Tetragonal W2Ge3C5 from first principles

This crystal was modelled from W2Si3C5 (I-4m2; itself made from SiC by substitution) by replacing Si by Ge.

We optimised the atoms and lattice with plane-wave r2SCAN in VASP, keeping the symmetry. For comparison we relaxed it with PBEsol (VASP) and the machine-learned potential PET-MAD-S 1.6.

Computing times, on virtual CPUs of a shared Intel Xeon server
Method | k-points | One run
r2SCAN (VASP) | 9×9×9 | 3.6 min on 2 CPUs
PBEsol (VASP) | 9×9×9 | 3.1 min on 1 CPU
SCAN (VASP) | 9×9×9 | 6.9 min on 1 CPU
PET-MAD-S 1.6 | n/a | under 1 s on 1 CPU
One run is the wall time to compute the 10-atom cell from scratch, at fixed geometry with those k-points, plus any analysis of its bands, orbitals and charges, which differs between methods.

A machine-learned potential finds that this structure, once disturbed, distorts and gains at least 13 meV per atom. The formation energy's elemental references include diamond-cubic C. The density of states is a broadened average over interpolated bands, and can be 20% or more from the value at the Fermi level itself.

{"space_group": "I-4m2 (No. 119)", "abc_angstrom": [3.241, 3.241, 23.655], "angles": [90, 90, 90], "sites": [["C", "4e", 0, 0, 0.2018], ["C", "4e", 0, 0, 0.3957], ["C", "2a", 0, 0, 0], ["Ge", "4f", 0, 0.5, 0.1529], ["Ge", "2d", 0.5, 0, 0.25], ["W", "4f", 0.5, 0, 0.0499]]}

At 0 K, PET-MAD-S 1.6 finds it unstable, with imaginary vibration in a supercell of 40 atoms (down to 31i cm⁻¹). In r2SCAN it is unstable against its elements.

Formation energy (eV/atom): r2SCAN gives 0.510, PBEsol gives 0.564, PET-MAD-S 1.6 gives 0.516
Volume per atom (Å³): r2SCAN gives 12.43, PBEsol gives 12.31, PET-MAD-S 1.6 gives 12.33
Bulk modulus (GPa): PET-MAD-S 1.6 gives 193
Density of states at E_F (states/eV per atom): r2SCAN gives 0.33, PBEsol gives 0.36

It has no band gap in r2SCAN, and the states at the Fermi level are mainly W d.